Trigonal Ti2CuAl2 from first principles

This crystal was derived from Ag2CuAl2 (R3m; itself made from Al by substitution) by replacing Ag by Ti.

VASP relaxed the cell in PBEsol, with PBE PAW potentials (Al, Ti_sv, Cu), a 500 eV cutoff, Gaussian smearing of 0.1 eV. A copy was also relaxed with the machine-learned potential PET-OMat-S.

Computing times, on virtual CPUs of a shared server
Method | k-points | One run
PBEsol (VASP) | 14×14×14 | 2.5 min on 2 CPUs
PET-OMat-S | n/a | under 1 s on 1 CPU
One run is the wall time to compute the 5-atom cell from scratch, at fixed geometry with those k-points, plus any analysis of its bands, orbitals and charges, which differs between methods.

The plasma energy is the unscreened one, from the bands' slopes on the Fermi surface, which was sampled on a fine grid of its own, and not on the k-mesh. It is not the plasmon's energy, which is shifted by transitions between bands. Among metals that have been measured, Drude fits to optical data mostly come within 10% of such values for simple and noble metals. They are up to about 40% lower for transition metals and their compounds, and lower still for strongly correlated ones. The mean over directions is a root mean square, and can be far from the value in any one direction: here the values in the basal plane and along c differ by a factor of up to 3.0. The product ρλ of resistivity and mean free path follows from the Fermi surface alone, which was sampled on a fine grid of its own, and not on the k-mesh. It assumes one mean free path λ for all electrons, and gives neither ρ nor λ by itself. The smaller it is, the less resistivity a thin film's or wire's surfaces add. As a guide to real films it is rough: among metals that have been measured, fits to resistivity against thickness match it for some, and are larger for most, at times tenfold. The mean over directions is a harmonic one, and can be far from the value in any one direction: here the values in the basal plane and along c differ by a factor of up to 6.4.

The crystal is trigonal (R3m). Its primitive cell in extended XYZ format, in Å:
5
Lattice="2.857 0 0 -1.4285 -2.4743 0 0 1.6495 -10.946" pbc="T T T"
Al 0 0 -0.044
Al 0 -1.65 -2.361
Cu 1.429 -0.825 -4.328
Ti 0 0 -6.474
Ti 1.429 0.825 -8.684

Formation energy (eV/atom): PBEsol gives −0.059, PET-OMat-S gives −0.072
Volume per atom (Å³): PBEsol gives 15.48, PET-OMat-S gives 15.91
Drude plasma energy (mean over directions), in eV: PBEsol gives 3.58
Resistivity times mean free path, ρλ (mean over directions), in 10⁻¹⁶ Ω m²: PBEsol gives 15.43

It has no band gap in PBEsol, and the states at the Fermi level are mainly Ti d.

At 0 K, PET-OMat-S finds no imaginary vibration in a supercell of 80 atoms.